Computed properties of Ga2Al4P3As3 (Cm)

The starting structure is that of AlP (F-43m), with 1/2 of the P replaced by As and 1/3 of the Al replaced by Ga in one ordered arrangement.

r2SCAN: meta-GGA DFT (VASP), gave the structure
HSE06: hybrid DFT (VASP), at the r2SCAN geometry
PBEsol: plane-wave DFT (VASP), relaxed for itself

Computing times, on virtual CPUs of a shared Intel Xeon server
Method | k-points | One run
r2SCAN (VASP) | 8×5×8 | 4.6 min on 8 CPUs
PBEsol (VASP) | 8×5×8 | 2.5 min on 6 CPUs
r2SCAN+D4 (VASP) | 8×5×8 | 8.5 min on 2 CPUs
PBE0 (VASP) | 5×3×5 | 13 min on 16 CPUs
HSE06 (VASP) | 8×6×8 | 1.9 h on 16 CPUs
One run is the wall time to compute the 12-atom cell from scratch, at fixed geometry with those k-points, plus any analysis of its bands, orbitals and charges, which differs between methods. HSE06 (VASP) takes its exact exchange from every second k-point along each axis.

The formation energy's elemental references include orthorhombic P.

The crystal is monoclinic (Cm). Its primitive cell in fractional coordinates:
a, b, c = 3.94, 6.82, 10.422 Å; α, β, γ = 70.85°, 100.9°, 90°
Al 0.9982 0.0088 0.9963
Al 0.3332 0.3347 0.6664
Al 0.8301 0.8354 0.6603
Al 0.1706 0.1634 0.3413
P 0.4569 0.2094 0.9138
P 0.7924 0.5396 0.5848
P 0.2931 0.0419 0.5861
Ga 0.6691 0.6628 0.3381
Ga 0.4987 0.4949 0.9975
As 0.1254 0.8764 0.2508
As 0.9567 0.7108 0.9134
As 0.6257 0.3719 0.2513

Property | Method and value
Band gap (eV) | r2SCAN gives 1.65, HSE06 gives 2.01, PBEsol gives 1.20
Formation energy (eV/atom) | r2SCAN gives −0.618, PBEsol gives −0.451
Volume per atom (Å³) | r2SCAN gives 21.60, PBEsol gives 21.58
Harmonic-mean hole mass (m_e) | r2SCAN gives 0.26, PBEsol gives 0.23

In r2SCAN the gap is indirect; the valence edge is mainly As p. PBE0 typically makes a semiconductor's gap 0.5 eV too wide. The hybrid PBE0 in the program VASP disagrees on the band gap, giving 2.67 eV.

At 0 K, the machine-learned potential MACE-MPA-0 finds no imaginary vibration in a supercell of 48 atoms.